Relaxed structures: Rh3Si2

Films of Rh3Si2 with (0001) faces were cut to different thicknesses. Each has the bulk's composition, and bare surfaces. The in-plane lattice was held at the bulk's, and all atoms relaxed.

Rh3Si2 (P-3m1), relaxed in PBEsol (VASP):
{"group": "P-3m1", "cell": {"a": 3.958, "c": 5.039}, "sites": [["Rh", "1a", 0, 0, 0], ["Rh", "2d", "1/3", "2/3", 0.6734], ["Si", "2d", "1/3", "2/3", 0.1978]]}

The (0001) surface of Rh3Si2 (P-3m1), 5.0 Å film, relaxed in PBEsol (VASP):
5
Lattice="3.9576 0 0 -1.9788 3.4274 0 0 0 16.2918" pbc="T T F"
Rh 0 2.285 6.609
Si 1.979 1.142 7.199
Rh 0 0 8.146
Si 0 2.285 9.093
Rh 1.979 1.142 9.683

The (0001) surface of Rh3Si2 (P-3m1), 10.1 Å film, relaxed in PBEsol (VASP):
10
Lattice="3.9576 0 0 -1.9788 3.4274 0 0 0 21.3307" pbc="T T F"
Rh 0 2.285 6.63
Si 1.979 1.142 7.164
Rh 0 0 8.155
Si 0 2.285 9.118
Rh 1.979 1.142 9.8
Rh 0 2.285 11.531
Si 1.979 1.142 12.213
Rh 0 0 13.175
Si 0 2.285 14.167
Rh 1.979 1.142 14.701

The (0001) surface of Rh3Si2 (P-3m1), 15.1 Å film, relaxed in PBEsol (VASP):
15
Lattice="3.9576 0 0 -1.9788 3.4274 0 0 0 26.3697" pbc="T T F"
Rh 0 2.285 6.633
Si 1.979 1.142 7.163
Rh 0 0 8.162
Si 0 2.285 9.123
Rh 1.979 1.142 9.809
Rh 0 2.285 11.544
Si 1.979 1.142 12.196
Rh 0 0 13.185
Si 0 2.285 14.174
Rh 1.979 1.142 14.826
Rh 0 2.285 16.561
Si 1.979 1.142 17.247
Rh 0 0 18.207
Si 0 2.285 19.207
Rh 1.979 1.142 19.737
